Relaxed structures: MgBe2N2

In MgBe2N2, every Mg atom was replaced by Ca, Zn or Cd. Each began in the structure of MgBe2N2, and the atoms and the lattice relaxed within its symmetry.

ZnBe2N2 (P-3m1), relaxed in PBEsol (VASP):
{"group": "P-3m1", "cell": {"a": 2.939, "c": 5.122}, "sites": [["Be", "2d", "1/3", "2/3", 0.6341], ["N", "2d", "1/3", "2/3", 0.2831], ["Zn", "1a", 0, 0, 0]]}

CdBe2N2 (P-3m1), held on the lattice of MgBe2N2, relaxed in PBEsol (VASP):
{"group": "P-3m1", "cell": {"a": 2.94, "c": 5.065}, "sites": [["Be", "2d", "1/3", "2/3", 0.6239], ["Cd", "1a", 0, 0, 0], ["N", "2d", "1/3", "2/3", 0.2999]]}
